Relaxed structures: Fe

In pure Fe, one Fe atom in 32 was replaced by Mn, Ni or Cu. All runs used one cell of 32 atoms, in which the atoms and the lattice relaxed.

Mn substituting for Fe in Fe (I4/mmm), 1 in 32, spin-polarized, relaxed in PBE (VASP):
{"group": "I4/mmm", "cell": {"a": 9.698, "c": 7.326}, "sites": [["Fe", "2b", 0, 0, 0.5], ["Fe", "4c", 0, 0.5, 0], ["Fe", "8h", 0.2495, 0.2495, 0], ["Fe", "8i", 0, 0.2517, 0], ["Fe", "8j", 0, 0.2496, 0.5], ["Fe", "16k", 0.1252, 0.3748, 0.25], ["Fe", "16m", 0.1252, 0.1252, 0.2498], ["Mn", "2a", 0, 0, 0]]}
